Monoclinic CuZn2O3 from first principles

CuZn2O3 was modelled from MgZn2O3 (C2; itself made from ZnO by substitution) by replacing Mg by Cu.

VASP relaxed the cell in PBEsol, with PBE PAW potentials (O, Cu, Zn), a 520 eV cutoff, Gaussian smearing of 0.1 eV. That geometry also served for WC (Quantum ESPRESSO). A copy was also relaxed with the machine-learned potential SevenNet-l3i5.

Computing times, on virtual CPUs of a shared server
Method | k-points | One run
PBEsol (VASP) | 8×8×5 | not given
WC (Quantum ESPRESSO) | 8×8×5 | 7.2 min on 16 CPUs
SevenNet-l3i5 | n/a | under 1 s on 1 CPU
One run is the wall time to compute the 12-atom cell from scratch, at fixed geometry with those k-points, plus any analysis of its bands, orbitals and charges, which differs between methods.

PBEsol often misses the gap of magnetic compounds like this one. Bulk CuZn2O3 was computed with parallel spins. At its relaxed geometry under PBEsol, one antiparallel start ends about 25 meV per magnetic atom higher, and no other order was tried.

The crystal is monoclinic (C2). Its primitive cell in extended XYZ format, in Å:
12
Lattice="5.0811 -2.2205 0.0575 5.0811 2.2205 0.0575 -1.9632 0 6.166" pbc="T T T"
O 4.1 -1.052 3.14
O 2.101 1.118 4.174
O 5.154 1.095 5.198
O 5.081 -1.121 0.057
O 3.045 1.095 1.083
O 6.098 1.118 2.107
Cu 2.514 -0.021 2.641
Cu 5.685 -0.021 3.64
Zn 9.637 0.011 1.67
Zn -1.438 0.011 4.611
Zn 1.585 -0.006 5.701
Zn 6.614 -0.006 0.58

At 0 K, SevenNet-l3i5 finds no imaginary vibration at the zone centre.

Method | Formation energy (eV/atom) | Spin moment per atom (μB) | Volume per atom (Å³) | Bulk modulus (GPa)
PBEsol | −1.098 | 0.16 | 11.64 | n/a
SevenNet-l3i5 | −1.038 | n/a | 12.20 | 115
WC | n/a | 0.00 | n/a | n/a

It has no band gap in PBEsol, and the states at the Fermi level are mainly Cu d and O p. In Quantum ESPRESSO, PBEsol converged to another spin state.